Relaxed structures: ZrNbSnS6

In ZrNbSnS6, one S atom in 24 (site 5 of 6) was replaced by As or Se. All runs used one cell of 36 atoms, in which the atoms and the lattice relaxed.

ZrNbSnS6 (P3m1), relaxed in r2SCAN+D3(BJ) (VASP):
{"group": "P3m1", "cell": {"a": 3.571, "c": 17.589}, "sites": [["Nb", "1a", 0, 0, 0.333], ["S", "1b", "1/3", "2/3", 0.0874], ["S", "1b", "1/3", "2/3", 0.4147], ["S", "1b", "1/3", "2/3", 0.749], ["S", "1c", "2/3", "1/3", 0.2513], ["S", "1c", "2/3", "1/3", 0.5793], ["S", "1c", "2/3", "1/3", 0.9183], ["Sn", "1a", 0, 0, 0.6642], ["Zr", "1a", 0, 0, 0.0028]]}

As substituting for S (site 5 of 6) in ZrNbSnS6 (P3m1), 1 in 24, relaxed in r2SCAN+D3(BJ) (VASP):
{"group": "P3m1", "cell": {"a": 7.142, "c": 17.66}, "sites": [["As", "1a", 0, 0, 0.7596], ["Nb", "1b", "1/3", "2/3", 0.3327], ["Nb", "3d", 0.3338, 0.1669, 0.333], ["S", "1a", 0, 0, 0.0886], ["S", "1a", 0, 0, 0.4142], ["S", "1c", "2/3", "1/3", 0.2515], ["S", "1c", "2/3", "1/3", 0.5797], ["S", "1c", "2/3", "1/3", 0.9201], ["S", "3d", 0.0004, 0.5002, 0.0886], ["S", "3d", 0.0004, 0.5002, 0.4141], ["S", "3d", 0.0013, 0.5006, 0.7471], ["S", "3d", 0.1664, 0.3328, 0.9201], ["S", "3d", 0.1665, 0.3331, 0.2516], ["S", "3d", 0.1688, 0.3375, 0.5752], ["Sn", "1b", "1/3", "2/3", 0.6621], ["Sn", "3d", 0.3284, 0.1642, 0.662], ["Zr", "1b", "1/3", "2/3", 0.0036], ["Zr", "3d", 0.3335, 0.1668, 0.0043]]}

As substituting for S (site 5 of 6) in ZrNbSnS6 (P3m1), 1 in 24, relaxed in rev-vdW-DF2 (VASP):
{"group": "P3m1", "cell": {"a": 7.129, "c": 17.567}, "sites": [["As", "1a", 0, 0, 0.7627], ["Nb", "1b", "1/3", "2/3", 0.3324], ["Nb", "3d", 0.3339, 0.1669, 0.3328], ["S", "1a", 0, 0, 0.0902], ["S", "1a", 0, 0, 0.4156], ["S", "1c", "2/3", "1/3", 0.2498], ["S", "1c", "2/3", "1/3", 0.5771], ["S", "1c", "2/3", "1/3", 0.919], ["S", "3d", 0.0001, 0.5001, 0.7497], ["S", "3d", 0.0005, 0.5003, 0.4154], ["S", "3d", 0.0008, 0.5004, 0.0901], ["S", "3d", 0.1662, 0.3324, 0.9188], ["S", "3d", 0.1665, 0.333, 0.2498], ["S", "3d", 0.1693, 0.3387, 0.5728], ["Sn", "1b", "1/3", "2/3", 0.663], ["Sn", "3d", 0.3282, 0.1641, 0.6614], ["Zr", "1b", "1/3", "2/3", 0.0036], ["Zr", "3d", 0.3336, 0.1668, 0.0047]]}

Se substituting for S (site 5 of 6) in ZrNbSnS6 (P3m1), 1 in 24, relaxed in r2SCAN+D3(BJ) (VASP):
{"group": "P3m1", "cell": {"a": 7.155, "c": 17.64}, "sites": [["Nb", "1b", "1/3", "2/3", 0.3329], ["Nb", "3d", 0.3334, 0.1667, 0.3329], ["S", "1a", 0, 0, 0.0881], ["S", "1a", 0, 0, 0.4142], ["S", "1c", "2/3", "1/3", 0.2516], ["S", "1c", "2/3", "1/3", 0.5775], ["S", "1c", "2/3", "1/3", 0.9197], ["S", "3d", 0.0001, 0.5, 0.4142], ["S", "3d", 0.1666, 0.3333, 0.2516], ["S", "3d", 0.1668, 0.3336, 0.5779], ["S", "3d", 0.1669, 0.3338, 0.92], ["S", "3d", 0.5001, 0.0003, 0.0882], ["S", "3d", 0.5004, 0.0007, 0.7468], ["Se", "1a", 0, 0, 0.7557], ["Sn", "1b", "1/3", "2/3", 0.6628], ["Sn", "3d", 0.3345, 0.1673, 0.6622], ["Zr", "1b", "1/3", "2/3", 0.0044], ["Zr", "3d", 0.3334, 0.1667, 0.004]]}

Se substituting for S (site 5 of 6) in ZrNbSnS6 (P3m1), 1 in 24, relaxed in rev-vdW-DF2 (VASP):
{"group": "P3m1", "cell": {"a": 7.147, "c": 17.525}, "sites": [["Nb", "1b", "1/3", "2/3", 0.3329], ["Nb", "3d", 0.3334, 0.1667, 0.3329], ["S", "1a", 0, 0, 0.0897], ["S", "1a", 0, 0, 0.4157], ["S", "1c", "2/3", "1/3", 0.2501], ["S", "1c", "2/3", "1/3", 0.5749], ["S", "1c", "2/3", "1/3", 0.9185], ["S", "3d", 0.0001, 0.5, 0.4157], ["S", "3d", 0.1666, 0.3333, 0.2501], ["S", "3d", 0.1669, 0.3337, 0.9187], ["S", "3d", 0.167, 0.334, 0.5752], ["S", "3d", 0.5001, 0.0001, 0.0898], ["S", "3d", 0.5005, 0.001, 0.749], ["Se", "1a", 0, 0, 0.7582], ["Sn", "1b", "1/3", "2/3", 0.6629], ["Sn", "3d", 0.3343, 0.1672, 0.6619], ["Zr", "1b", "1/3", "2/3", 0.0044], ["Zr", "3d", 0.3335, 0.1667, 0.0042]]}
